Relaxed structures: LaSi2

In LaSi2, every Si atom was replaced by Ga or Ge. Each began in the structure of LaSi2, and the atoms and the lattice relaxed within its symmetry.

LaSi2 (I41/amd), relaxed in BEEF-vdW (VASP):
{"group": "I4_1/amd", "origin": 2, "cell": {"a": 4.351, "c": 13.756}, "sites": [["La", "4a", 0, 0.25, 0.875], ["Si", "8e", 0, 0.25, 0.2898]]}

LaSi2 (I41/amd), relaxed in TPSS (VASP):
{"group": "I4_1/amd", "origin": 2, "cell": {"a": 4.314, "c": 13.826}, "sites": [["La", "4a", 0, 0.25, 0.875], ["Si", "8e", 0, 0.25, 0.2902]]}

LaGa2 (I41/amd), relaxed in r2SCAN (our DFT code):
{"group": "I4_1/amd", "origin": 2, "cell": {"a": 4.366, "c": 14.986}, "sites": [["Ga", "8e", 0, 0.25, 0.7919], ["La", "4b", 0, 0.25, 0.375]]}

LaGa2 (I41/amd), relaxed in PBEsol (our DFT code):
{"group": "I4_1/amd", "origin": 2, "cell": {"a": 4.304, "c": 14.908}, "sites": [["Ga", "8e", 0, 0.25, 0.7918], ["La", "4b", 0, 0.25, 0.375]]}

LaGa2 (I41/amd), relaxed in BEEF-vdW (VASP):
{"group": "I4_1/amd", "origin": 2, "cell": {"a": 4.383, "c": 15.18}, "sites": [["Ga", "8e", 0, 0.25, 0.2919], ["La", "4a", 0, 0.25, 0.875]]}

LaGa2 (I41/amd), relaxed in TPSS (VASP):
{"group": "I4_1/amd", "origin": 2, "cell": {"a": 4.333, "c": 15.008}, "sites": [["Ga", "8e", 0, 0.25, 0.2918], ["La", "4a", 0, 0.25, 0.875]]}

LaGa2 (I41/amd), relaxed in HSE06 (our DFT code):
{"group": "I4_1/amd", "origin": 2, "cell": {"a": 4.364, "c": 15.046}, "sites": [["Ga", "8e", 0, 0.25, 0.7918], ["La", "4b", 0, 0.25, 0.375]]}

LaGe2 (I41/amd), relaxed in TPSS (VASP):
{"group": "I4_1/amd", "origin": 2, "cell": {"a": 4.277, "c": 15.782}, "sites": [["Ge", "8e", 0, 0.25, 0.2935], ["La", "4a", 0, 0.25, 0.875]]}

LaGe2 (I41/amd), held on the lattice of LaSi2, relaxed in r2SCAN (our DFT code):
{"group": "I4_1/amd", "origin": 2, "cell": {"a": 4.388, "c": 13.627}, "sites": [["Ge", "8e", 0, 0.25, 0.2886], ["La", "4a", 0, 0.25, 0.875]]}

LaGe2 (I41/amd), held on the lattice of LaSi2, relaxed in PBEsol (our DFT code):
{"group": "I4_1/amd", "origin": 2, "cell": {"a": 4.266, "c": 13.854}, "sites": [["Ge", "8e", 0, 0.25, 0.7899], ["La", "4b", 0, 0.25, 0.375]]}

LaGe2 (I41/amd), held on the lattice of LaSi2, relaxed in TPSS (VASP):
{"group": "I4_1/amd", "origin": 2, "cell": {"a": 4.314, "c": 13.824}, "sites": [["Ge", "8e", 0, 0.25, 0.7894], ["La", "4b", 0, 0.25, 0.375]]}

LaGe2 (I41/amd), held on the lattice of LaSi2, relaxed in HSE06 (our DFT code):
{"group": "I4_1/amd", "origin": 2, "cell": {"a": 4.385, "c": 13.521}, "sites": [["Ge", "8e", 0, 0.25, 0.2881], ["La", "4a", 0, 0.25, 0.875]]}
